Relaxed structures: NaInF4

Films of NaInF4 with (11-20) faces were cut to different thicknesses. Each has the bulk's composition, and bare surfaces. Indices refer to the conventional cell of the ordered crystal (R-3m). The in-plane lattice was held at the bulk's, and all atoms relaxed.

The (11-20) surface of NaInF4 (R-3m), 3.9 Å film, relaxed in PBE (VASP):
12
Lattice="6.5479 0.0015 0 -2.3059 6.3207 0 0 0 14.9397" pbc="T T F"
F 5.927 1.255 6.191
F -1.685 5.067 6.191
Na 3.274 0.001 6.623
F 3.53 2.409 6.76
F 0.712 3.914 6.76
In -1.153 3.16 7.088
In 0 0 7.851
F 1.865 0.753 8.18
F 2.377 5.569 8.18
Na 2.121 3.161 8.316
F -0.532 1.907 8.749
F 4.774 4.415 8.749

The (11-20) surface of NaInF4 (R-3m), 5.8 Å film, relaxed in PBE (VASP):
18
Lattice="6.5479 0.0015 0 -2.3059 6.3207 0 0 0 16.8794" pbc="T T F"
F 3.995 2.017 5.698
F 0.247 4.305 5.698
Na 3.274 0.001 6.511
In -1.153 3.16 6.625
F 0.038 1.426 6.858
F 4.204 4.897 6.858
In 0 0 8.44
F 2.01 0.483 8.44
F 4.277 2.525 8.44
Na 2.121 3.161 8.44
F -0.035 3.797 8.44
F 2.232 5.839 8.44
F 0.038 1.426 10.022
F 4.204 4.897 10.022
In -1.153 3.16 10.255
Na 3.274 0.001 10.369
F 3.995 2.017 11.181
F 0.247 4.305 11.181

The (11-20) surface of NaInF4 (R-3m), 7.8 Å film, relaxed in PBE (VASP):
24
Lattice="6.5479 0.0015 0 -2.3059 6.3207 0 0 0 18.8191" pbc="T T F"
F 3.545 2.465 6.303
F 0.697 3.857 6.303
Na 3.274 0.001 6.503
F 5.836 1.11 6.501
F -1.594 5.213 6.501
In -1.153 3.16 6.821
F 1.912 0.782 8.14
Na 2.121 3.161 8.11
F 2.33 5.541 8.14
In 0 0 8.258
F -0.116 2.461 8.651
F 4.358 3.861 8.651
F 5.511 0.701 10.168
F -1.269 5.622 10.168
In -1.153 3.16 10.561
Na 3.274 0.001 10.709
F 3.483 2.38 10.679
F 0.759 3.942 10.679
In 0 0 11.998
F -0.441 2.052 12.318
Na 2.121 3.161 12.316
F 4.683 4.27 12.318
F 1.85 0.697 12.517
F 2.392 5.626 12.517
